Relaxed structures: Ga6AlPAs6

One point defect at a time was put into Ga6AlPAs6: Ga vacancy (site 6 of 6); Al interstitial. The perfect cell has 42 atoms. Its lattice was held, and the atoms relaxed.

Ga6AlPAs6 (R3m), relaxed in r2SCAN:
{"group": "R3m", "cell": {"a": 3.987, "c": 68.356}, "sites": [["Al", "3a", 0, 0, 0.4289], ["As", "3a", 0, 0, 0.0355], ["As", "3a", 0, 0, 0.1795], ["As", "3a", 0, 0, 0.3208], ["As", "3a", 0, 0, 0.4648], ["As", "3a", 0, 0, 0.6062], ["As", "3a", 0, 0, 0.7502], ["Ga", "3a", 0, 0, 0.1437], ["Ga", "3a", 0, 0, 0.285], ["Ga", "3a", 0, 0, 0.5703], ["Ga", "3a", 0, 0, 0.7142], ["Ga", "3a", 0, 0, 0.8583], ["Ga", "3a", 0, 0, 0.9996], ["P", "3a", 0, 0, 0.8929]]}

Ga6AlPAs6 (R3m), relaxed in PBEsol:
{"group": "R3m", "cell": {"a": 3.981, "c": 68.261}, "sites": [["Al", "3a", 0, 0, 0.4289], ["As", "3a", 0, 0, 0.0354], ["As", "3a", 0, 0, 0.1795], ["As", "3a", 0, 0, 0.3208], ["As", "3a", 0, 0, 0.4649], ["As", "3a", 0, 0, 0.6062], ["As", "3a", 0, 0, 0.7501], ["Ga", "3a", 0, 0, 0.1437], ["Ga", "3a", 0, 0, 0.2849], ["Ga", "3a", 0, 0, 0.5702], ["Ga", "3a", 0, 0, 0.7142], ["Ga", "3a", 0, 0, 0.8583], ["Ga", "3a", 0, 0, 0.9995], ["P", "3a", 0, 0, 0.8929]]}

Ga6AlPAs6 (R3m), relaxed in r2SCAN+D3(BJ):
{"group": "R3m", "cell": {"a": 3.968, "c": 68.033}, "sites": [["Al", "3a", 0, 0, 0.4289], ["As", "3a", 0, 0, 0.0355], ["As", "3a", 0, 0, 0.1795], ["As", "3a", 0, 0, 0.3208], ["As", "3a", 0, 0, 0.4648], ["As", "3a", 0, 0, 0.6062], ["As", "3a", 0, 0, 0.7502], ["Ga", "3a", 0, 0, 0.1437], ["Ga", "3a", 0, 0, 0.285], ["Ga", "3a", 0, 0, 0.5703], ["Ga", "3a", 0, 0, 0.7142], ["Ga", "3a", 0, 0, 0.8583], ["Ga", "3a", 0, 0, 0.9996], ["P", "3a", 0, 0, 0.8929]]}

A neutral Ga vacancy (site 6 of 6) in Ga6AlPAs6 (R3m), 42-atom cell, relaxed in r2SCAN:
41
Lattice="-5.9798 -3.4525 0 5.9798 -3.4525 0 1.9933 1.1508 22.7853" pbc="T T T"
Ga -1.944 -3.424 0.111
Ga 1.943 -3.424 0.111
Ga -0.001 -0.057 0.111
As -3.987 -2.302 0.876
As 3.986 -2.302 0.876
As -0.001 -2.302 1.084
Ga -3.987 -2.303 3.341
Ga 3.986 -2.301 3.341
As 0 -4.4 4.034
As -1.817 -1.252 4.034
As 1.816 -1.253 4.036
Ga 0 -4.586 6.496
Ga -1.978 -1.159 6.496
Ga 1.979 -1.159 6.498
P -1.997 -3.455 7.269
P 1.998 -3.455 7.269
P 5.98 -3.447 7.269
Ga -1.999 -3.455 9.638
Ga 1.999 -3.455 9.638
Ga 5.98 -3.446 9.638
As -3.986 -2.302 10.49
As 0.001 -2.301 10.477
As 3.987 -2.301 10.49
Ga -3.986 -2.302 12.949
Ga 0.001 -2.301 12.94
Ga 3.986 -2.301 12.949
As 0 -4.602 13.792
As -1.992 -1.151 13.792
As 1.992 -1.151 13.797
Al 0 -4.602 16.267
Al -1.993 -1.152 16.267
Al 1.993 -1.151 16.273
As -1.991 -3.451 17.1
As 1.993 -3.455 17.1
As 5.977 -3.451 17.1
Ga -1.994 -3.453 19.579
Ga 1.994 -3.452 19.579
Ga 0 0 19.579
As -3.987 -2.31 20.411
As 0.008 -2.297 20.41
As 3.979 -2.297 20.411

A neutral Ga vacancy (site 6 of 6) in Ga6AlPAs6 (R3m), 42-atom cell, relaxed in PBEsol:
41
Lattice="-5.9715 -3.4476 0 5.9715 -3.4476 0 1.9905 1.1492 22.7536" pbc="T T T"
Ga -1.919 -3.406 0.141
Ga 1.917 -3.406 0.141
Ga -0.001 -0.084 0.141
As -3.982 -2.299 0.89
As 3.98 -2.299 0.89
As -0.001 -2.299 1.223
Ga -3.981 -2.3 3.352
Ga 3.98 -2.298 3.352
As 0 -4.333 3.992
As -1.762 -1.281 3.992
As 1.759 -1.283 3.994
Ga 0 -4.575 6.458
Ga -1.972 -1.16 6.458
Ga 1.973 -1.159 6.461
P -1.997 -3.451 7.231
P 1.998 -3.452 7.23
P 5.972 -3.439 7.23
Ga -1.998 -3.452 9.599
Ga 1.998 -3.452 9.599
Ga 5.972 -3.439 9.599
As 0.001 -2.298 10.439
As -3.981 -2.299 10.459
As 3.981 -2.298 10.459
Ga -3.981 -2.299 12.919
Ga 0.001 -2.298 12.905
Ga 3.981 -2.298 12.919
As 0 -4.594 13.764
As -1.988 -1.15 13.764
As 1.989 -1.15 13.772
Al 0 -4.596 16.244
Al -1.99 -1.15 16.244
Al 1.99 -1.15 16.254
As 1.991 -3.452 17.09
As -1.988 -3.446 17.091
As 5.968 -3.445 17.09
Ga -1.988 -3.446 19.57
Ga 1.992 -3.45 19.57
Ga 5.97 -3.446 19.57
As -3.981 -2.311 20.411
As 0.012 -2.291 20.409
As 3.97 -2.292 20.411

A neutral Ga vacancy (site 6 of 6) in Ga6AlPAs6 (R3m), 42-atom cell, relaxed in r2SCAN+D3(BJ):
41
Lattice="-5.9515 -3.4361 0 5.9515 -3.4361 0 1.9838 1.1454 22.6776" pbc="T T T"
Ga -1.929 -3.404 0.118
Ga 1.928 -3.404 0.117
Ga -0.001 -0.064 0.117
As -3.968 -2.291 0.875
As 3.967 -2.291 0.875
As -0.001 -2.291 1.116
Ga -3.968 -2.292 3.328
Ga 3.967 -2.29 3.328
As 0 -4.361 4.004
As -1.792 -1.256 4.004
As 1.791 -1.257 4.005
Ga 0 -4.562 6.457
Ga -1.967 -1.155 6.457
Ga 1.968 -1.155 6.459
P -1.989 -3.439 7.227
P 1.99 -3.439 7.226
P 5.952 -3.429 7.226
Ga -1.99 -3.439 9.587
Ga 1.99 -3.439 9.587
Ga 5.952 -3.429 9.587
As -3.967 -2.291 10.438
As 0.001 -2.29 10.422
As 3.968 -2.29 10.438
Ga -3.968 -2.291 12.886
Ga 0.001 -2.29 12.875
Ga 3.967 -2.29 12.886
As 0 -4.58 13.727
As -1.982 -1.146 13.727
As 1.983 -1.146 13.732
Al 0 -4.58 16.191
Al -1.983 -1.146 16.191
Al 1.983 -1.146 16.198
As -1.982 -3.435 17.023
As 1.984 -3.439 17.023
As 5.949 -3.434 17.023
Ga -1.983 -3.436 19.491
Ga 1.984 -3.437 19.49
Ga 5.951 -3.435 19.49
As -3.968 -2.301 20.322
As 0.009 -2.285 20.32
As 3.959 -2.286 20.322

A neutral Al interstitial in Ga6AlPAs6 (R3m), 42-atom cell, relaxed in r2SCAN:
43
Lattice="-5.9798 -3.4525 0 5.9798 -3.4525 0 1.9933 1.1508 22.7853" pbc="T T T"
Ga -1.992 -3.452 0.086
Ga 1.995 -3.451 0.099
Ga 0.002 0.001 0.099
As -3.983 -2.302 0.891
As -0.001 -2.302 0.888
As 3.988 -2.298 0.891
Ga -3.987 -2.302 3.326
Ga -0.002 -2.303 3.318
Ga 3.986 -2.302 3.326
As -0.001 -4.601 4.121
As -1.992 -1.153 4.121
As 1.988 -1.154 4.12
Ga 0.003 -4.597 6.555
Ga -1.987 -1.152 6.555
Ga 1.992 -1.151 6.554
P -2.001 -3.457 7.257
P 2.005 -3.456 7.257
P 5.983 -3.44 7.257
Ga -2.038 -3.478 9.591
Ga 2.039 -3.479 9.591
Ga 5.98 -3.4 9.591
As 0 -2.302 10.256
As -3.986 -2.302 10.467
As 3.986 -2.301 10.467
Ga -0.007 -2.306 12.618
Ga -3.991 -2.305 12.919
Ga 3.982 -2.304 12.919
As -0.003 -4.62 13.81
As 3.971 -4.597 13.81
As 2.001 -1.146 13.812
Al 0.001 -2.301 15.142
Al 0.001 -4.67 16.352
Al 3.929 -4.569 16.352
Al 2.053 -1.116 16.352
As -1.966 -3.437 17.189
As 1.969 -3.436 17.19
As 0.002 -0.029 17.19
Ga -1.998 -3.455 19.655
Ga 1.999 -3.457 19.656
Ga 5.979 -3.445 19.656
As -3.987 -2.302 20.446
As 0 -2.302 20.435
As 3.986 -2.302 20.446

A neutral Al interstitial in Ga6AlPAs6 (R3m), 42-atom cell, relaxed in PBEsol:
43
Lattice="-5.9715 -3.4476 0 5.9715 -3.4476 0 1.9905 1.1492 22.7536" pbc="T T T"
Ga -1.99 -3.447 0.096
Ga 1.993 -3.447 0.089
Ga 5.973 -3.446 0.089
As 1.991 -5.745 0.885
As 0.002 -2.298 0.878
As 3.982 -2.298 0.885
Ga 1.988 -5.746 3.32
Ga 0 -2.298 3.309
Ga 3.98 -2.3 3.32
As -0.003 -4.593 4.116
As -1.989 -1.153 4.116
As 1.986 -1.152 4.115
Ga 1.99 -1.15 6.549
Ga 0.003 -4.589 6.551
Ga -1.982 -1.15 6.551
P -1.998 -3.452 7.248
P 2.004 -3.451 7.247
P 5.975 -3.434 7.247
Ga -2.033 -3.472 9.582
Ga 2.036 -3.473 9.581
Ga 5.972 -3.396 9.581
As 0 -2.298 10.241
As -3.981 -2.298 10.459
As 3.981 -2.298 10.459
Ga -0.003 -2.3 12.618
Ga -3.983 -2.3 12.907
Ga 3.978 -2.299 12.907
As 0 -4.598 13.785
As 3.98 -4.597 13.785
As 1.988 -1.151 13.786
Al -0.003 -2.3 15.209
Al -0.001 -4.73 16.309
Al 3.865 -4.531 16.309
Al 2.103 -1.084 16.305
As -1.919 -3.406 17.159
As 1.916 -3.405 17.161
As -0.001 -0.086 17.161
Ga -1.988 -3.446 19.629
Ga 1.988 -3.448 19.631
Ga -0.001 -0.002 19.631
As -3.982 -2.299 20.399
As -0.001 -2.299 20.415
As 3.98 -2.299 20.399

A neutral Al interstitial in Ga6AlPAs6 (R3m), 42-atom cell, relaxed in r2SCAN+D3(BJ):
43
Lattice="-5.9515 -3.4361 0 5.9515 -3.4361 0 1.9838 1.1454 22.6776" pbc="T T T"
Ga -1.983 -3.435 0.086
Ga 1.986 -3.435 0.096
Ga 0.002 0.002 0.096
As -3.964 -2.291 0.888
As -0.001 -2.291 0.883
As 3.97 -2.288 0.888
Ga -3.968 -2.291 3.312
Ga -0.001 -2.291 3.303
Ga 3.967 -2.291 3.312
As -0.001 -4.579 4.103
As -1.982 -1.148 4.103
As 1.979 -1.148 4.103
Ga 0.003 -4.574 6.527
Ga -1.976 -1.146 6.527
Ga 1.983 -1.146 6.526
P -1.991 -3.44 7.223
P 1.997 -3.439 7.223
P 5.955 -3.423 7.223
Ga -2.027 -3.461 9.547
Ga 2.031 -3.461 9.547
Ga 5.953 -3.383 9.547
As 0.001 -2.29 10.207
As -3.966 -2.29 10.42
As 3.969 -2.29 10.42
Ga -0.004 -2.293 12.56
Ga -3.97 -2.293 12.86
Ga 3.964 -2.292 12.86
As -0.001 -4.597 13.745
As 3.954 -4.575 13.745
As 1.992 -1.141 13.746
Al -0.003 -2.292 15.082
Al 0 -4.661 16.27
Al 3.899 -4.542 16.27
Al 2.05 -1.107 16.267
As -1.951 -3.417 17.105
As 1.95 -3.417 17.108
As 0 -0.039 17.108
Ga -1.989 -3.439 19.558
Ga 1.988 -3.44 19.56
Ga 5.95 -3.431 19.56
As -3.969 -2.292 20.347
As -0.002 -2.292 20.339
As 3.966 -2.291 20.347
